Relaxed structures: SnPtSe4

In SnPtSe4, every Se atom was replaced by S or Te. Each began in the structure of SnPtSe4, and the atoms and the lattice relaxed within its symmetry.

SnPtS4 (P-3m1), held on the lattice of SnPtSe4, relaxed in rVV10:
{"group": "P-3m1", "cell": {"a": 3.879, "c": 11.154}, "sites": [["Pt", "1b", 0, 0, 0.5], ["S", "2d", "1/3", "2/3", 0.3989], ["S", "2d", "1/3", "2/3", 0.8691], ["Sn", "1a", 0, 0, 0]]}
